Relaxed structures: Li2ZrO3

In Li2ZrO3, one Li atom in 12 (site 2 of 2) was replaced by Zn or Pb. All runs used one cell of 36 atoms, in which the atoms and the lattice relaxed.

Zn substituting for Li (site 2 of 2) in Li2ZrO3 (C2/c), 1 in 12, relaxed in PBE (VASP):
36
Lattice="0.7137 -4.5772 5.0493 0.7137 4.5772 5.0493 -7.3606 0 4.9956" pbc="T T T"
O -2.244 -0.689 2.466
O 0.263 0.708 2.575
Li -4.083 -0.68 3.675
Zr -1.483 0.856 3.774
O -3.23 0.708 4.972
O -0.637 2.288 5.045
O -6.126 -0.701 5.081
O -0.722 -0.689 5.081
Li -5.164 -2.24 6.271
Li 0.237 -2.209 6.33
Zr -2.425 -0.862 6.278
Zn -5.164 0.71 6.271
Li -2.49 2.368 6.266
Zr 0.172 3.715 6.318
Li 0.14 0.697 6.365
O -4.201 -0.701 7.461
O -4.306 2.271 7.511
O -1.615 -2.289 7.551
O -1.713 0.687 7.589
O 1.037 2.287 7.597
Zr -6.205 -3.74 8.77
Li -3.477 -2.378 8.778
Li -0.77 -0.703 8.823
Zr -3.409 0.837 8.822
Li -6.136 2.199 8.814
Li -0.77 2.22 8.823
Li -6.244 -0.68 8.868
O -5.166 0.702 9.995
O -2.576 2.287 10.048
O -5.307 -2.307 10.081
O -2.719 -0.698 10.111
O 0.174 0.687 10.057
Zr -4.45 -0.784 11.321
Li -1.68 0.697 11.28
O -6.18 -0.698 12.53
O -3.734 0.702 12.647

Pb substituting for Li (site 2 of 2) in Li2ZrO3 (C2/c), 1 in 12, spin-polarized, relaxed in PBE (VASP):
36
Lattice="0.7449 -4.5804 5.0957 0.7449 4.5804 5.0957 -7.9585 0 5.0719" pbc="T T T"
O -2.432 -0.592 2.45
O 0.123 0.535 2.662
Li -4.223 -0.564 3.481
Zr -1.617 0.874 3.816
O -3.357 0.535 4.97
O -3.301 -2.429 5.167
O -0.803 -0.592 5.181
O -1.007 2.336 5.166
Li -2.736 2.517 6.335
Li 0.247 -2.063 6.393
Zr -2.535 -0.906 6.367
Pb -5.596 0.7 6.352
Zr 0.046 3.674 6.36
Li -0.115 0.697 6.564
O -1.483 -2.244 7.562
O 0.812 2.151 7.56
O -4.14 -0.801 7.674
O -1.85 0.651 7.732
O -4.413 2.433 7.891
Li -4.259 -2.322 8.791
Li -0.872 -0.767 8.911
Li -0.872 2.096 8.911
Zr -3.549 0.84 8.982
Li -6.188 2.258 9.008
Li -6.97 -0.564 9.223
O -6.034 -2.148 9.908
O -5.393 0.751 10.045
O 0.105 0.651 10.091
O -6.308 3.779 10.125
O -3.05 -0.691 10.369
Li -1.63 0.697 11.259
Zr -4.851 -0.781 11.447
Li -4.851 2.128 11.447
O -6.653 -0.691 12.526
O -4.31 0.751 12.85
Zr -6.154 0.84 13.913
